Relaxed structures: Pb3Sn3SSe5

One point defect at a time was put into Pb3Sn3SSe5: Sn-on-Se antisite (site 2 of 5); Sn vacancy (site 2 of 3). The perfect cell has 36 atoms. Its lattice was held, and the atoms relaxed.

Pb3Sn3SSe5 (P3m1), relaxed in r2SCAN:
{"group": "P3m1", "cell": {"a": 4.28, "c": 21.234}, "sites": [["Pb", "1a", 0, 0, 0.008], ["Pb", "1a", 0, 0, 0.4974], ["Pb", "1c", "2/3", "1/3", 0.8349], ["S", "1b", "1/3", "2/3", 0.4078], ["Se", "1a", 0, 0, 0.251], ["Se", "1a", 0, 0, 0.74], ["Se", "1b", "1/3", "2/3", 0.9139], ["Se", "1c", "2/3", "1/3", 0.0875], ["Se", "1c", "2/3", "1/3", 0.5767], ["Sn", "1b", "1/3", "2/3", 0.1763], ["Sn", "1b", "1/3", "2/3", 0.6657], ["Sn", "1c", "2/3", "1/3", 0.3406]]}

A neutral Sn-on-Se antisite (site 2 of 5) in Pb3Sn3SSe5 (P3m1), 36-atom cell, relaxed in r2SCAN:
{"group": "P31m", "cell": {"a": 7.414, "c": 21.234}, "sites": [["Pb", "1a", 0, 0, 0.5017], ["Pb", "1a", 0, 0, 0.9925], ["Pb", "2b", "1/3", "2/3", 0.5043], ["Pb", "2b", "1/3", "2/3", 0.991], ["Pb", "3c", 0, 0.3245, 0.1639], ["S", "3c", 0, 0.6706, 0.593], ["Se", "1a", 0, 0, 0.7477], ["Se", "2b", "1/3", "2/3", 0.2632], ["Se", "2b", "1/3", "2/3", 0.7492], ["Se", "3c", 0, 0.336, 0.9109], ["Se", "3c", 0, 0.3366, 0.4251], ["Se", "3c", 0, 0.6705, 0.0834], ["Sn", "1a", 0, 0, 0.2602], ["Sn", "3c", 0, 0.3298, 0.6601], ["Sn", "3c", 0, 0.6604, 0.3339], ["Sn", "3c", 0, 0.664, 0.8239]]}

A neutral Sn-on-Se antisite (site 2 of 5) in Pb3Sn3SSe5 (P3m1), 36-atom cell, relaxed in PBEsol:
{"group": "P31m", "cell": {"a": 7.328, "c": 20.775}, "sites": [["Pb", "1a", 0, 0, 0.5062], ["Pb", "1a", 0, 0, 0.9951], ["Pb", "2b", "1/3", "2/3", 0.5072], ["Pb", "2b", "1/3", "2/3", 0.9949], ["Pb", "3c", 0, 0.3321, 0.168], ["S", "3c", 0, 0.6683, 0.5892], ["Se", "1a", 0, 0, 0.7447], ["Se", "2b", "1/3", "2/3", 0.2604], ["Se", "2b", "1/3", "2/3", 0.7452], ["Se", "3c", 0, 0.3343, 0.9078], ["Se", "3c", 0, 0.3364, 0.4216], ["Se", "3c", 0, 0.6688, 0.0814], ["Sn", "1a", 0, 0, 0.2586], ["Sn", "3c", 0, 0.3332, 0.6621], ["Sn", "3c", 0, 0.6639, 0.3372], ["Sn", "3c", 0, 0.6663, 0.8262]]}

A neutral Sn vacancy (site 2 of 3) in Pb3Sn3SSe5 (P3m1), 36-atom cell, relaxed in r2SCAN:
{"group": "P31m", "cell": {"a": 7.414, "c": 21.234}, "sites": [["Pb", "1a", 0, 0, 0.1667], ["Pb", "2b", "1/3", "2/3", 0.1653], ["Pb", "3c", 0, 0.669, 0.992], ["Pb", "3c", 0, 0.6704, 0.508], ["S", "3c", 0, 0.3778, 0.5927], ["Se", "1a", 0, 0, 0.411], ["Se", "1a", 0, 0, 0.9135], ["Se", "2b", "1/3", "2/3", 0.4288], ["Se", "2b", "1/3", "2/3", 0.9079], ["Se", "3c", 0, 0.3347, 0.0833], ["Se", "3c", 0, 0.6582, 0.75], ["Se", "3c", 0, 0.6713, 0.2571], ["Sn", "2b", "1/3", "2/3", 0.6609], ["Sn", "3c", 0, 0.3236, 0.3356], ["Sn", "3c", 0, 0.3339, 0.8214]]}

A neutral Sn vacancy (site 2 of 3) in Pb3Sn3SSe5 (P3m1), 36-atom cell, relaxed in PBEsol:
{"group": "P31m", "cell": {"a": 7.328, "c": 20.775}, "sites": [["Pb", "1a", 0, 0, 0.1694], ["Pb", "2b", "1/3", "2/3", 0.1698], ["Pb", "3c", 0, 0.6697, 0.9944], ["Pb", "3c", 0, 0.6752, 0.5118], ["S", "3c", 0, 0.3614, 0.5897], ["Se", "1a", 0, 0, 0.4149], ["Se", "1a", 0, 0, 0.91], ["Se", "2b", "1/3", "2/3", 0.424], ["Se", "2b", "1/3", "2/3", 0.9034], ["Se", "3c", 0, 0.3333, 0.081], ["Se", "3c", 0, 0.6566, 0.7457], ["Se", "3c", 0, 0.6667, 0.2562], ["Sn", "2b", "1/3", "2/3", 0.663], ["Sn", "3c", 0, 0.3322, 0.822], ["Sn", "3c", 0, 0.3325, 0.3401]]}
